Tetragonal Ge4SSe2Te from first principles

This crystal was built from Pb4SSe2Te (P4/mmm; itself made from Pb4SSe3 by substitution) by replacing Pb by Ge.

r2SCAN: meta-GGA DFT (VASP), gave the structure
PBEsol: plane-wave DFT (VASP), relaxed for itself
PET-OMat-S: machine-learned potential, relaxed for itself

Computing times, on virtual CPUs of a shared Intel Xeon server
Method | k-points | One run
r2SCAN (VASP) | 8×8×3 | not given
r2SCAN (GPAW) | 8×8×3 | 2.1 min on 4 CPUs
PBEsol (VASP) | 8×8×3 | not given
revTPSS (VASP) | 8×8×3 | not given
PET-OMat-S | n/a | under 1 s on 1 CPU
One run is the wall time to compute the 8-atom cell from scratch, at fixed geometry with those k-points, plus any analysis of its bands, orbitals and charges, which differs between methods.

A machine-learned potential finds that this structure, once disturbed, distorts and gains at least 40 meV per atom. The formation energy's elemental references include the S8 molecule.

Method | Formation energy (eV/atom) | Volume per atom (Å³) | Bulk modulus (GPa) | Shear modulus (GPa)
r2SCAN | −0.069 | 22.75 | n/a | n/a
PBEsol | −0.172 | 22.07 | 64 | 34
PET-OMat-S | −0.142 | 23.32 | n/a | n/a

It has no band gap in r2SCAN. Local-orbital BLYP in the program SIESTA disagrees on the volume per atom, giving 25.96 Å³.

The polar vibrations of monochalcogenides of Ge, Sn or Pb are sensitive to the pseudopotential, the basis and, with a narrow gap or none, the k-mesh. Under one functional, two programs can differ on them by tens of cm⁻¹, and even on whether the cell is stable, so a difference between methods needn't come from the functional. At 0 K, PBEsol finds it unstable, with imaginary vibration at the zone centre (down to 116i cm⁻¹).

The crystal is tetragonal (P4/mmm). Its primitive cell in JSON:
{"lattice_angstrom": [[4.0191, 0.0, 0.0], [0.0, 4.0191, 0.0], [0.0, 0.0, 11.2691]], "species": ["S", "Se", "Se", "Te", "Ge", "Ge", "Ge", "Ge"], "fractional": [[0.0, 0.0, 0.5], [0.5, 0.5, 0.2542], [0.5, 0.5, 0.7458], [0.0, 0.0, 0.0], [0.0, 0.0, 0.2644], [0.5, 0.5, 0.0], [0.0, 0.0, 0.7356], [0.5, 0.5, 0.5]]}